Relaxed structures: Fe4Co3Ni

In Fe4Co3Ni, every Ni atom was replaced by Pd or Pt. Each began in the structure of Fe4Co3Ni, and the atoms and the lattice relaxed within its symmetry.

Fe4Co3Pd (Cmmm), spin-polarized, relaxed in PBE (VASP):
{"group": "Cmmm", "cell": {"a": 5.843, "b": 11.524, "c": 2.881}, "sites": [["Co", "2d", 0, 0, 0.5], ["Co", "4j", 0, 0.2565, 0.5], ["Fe", "8p", 0.2316, 0.1311, 0], ["Pd", "2c", 0, 0.5, 0.5]]}

Fe4Co3Pd (Cmmm), held on the lattice of Fe4Co3Ni, spin-polarized, relaxed in PBE (VASP):
{"group": "Cmmm", "cell": {"a": 5.666, "b": 11.268, "c": 2.879}, "sites": [["Co", "2d", 0, 0, 0.5], ["Co", "4j", 0, 0.2566, 0.5], ["Fe", "8p", 0.232, 0.131, 0], ["Pd", "2c", 0, 0.5, 0.5]]}
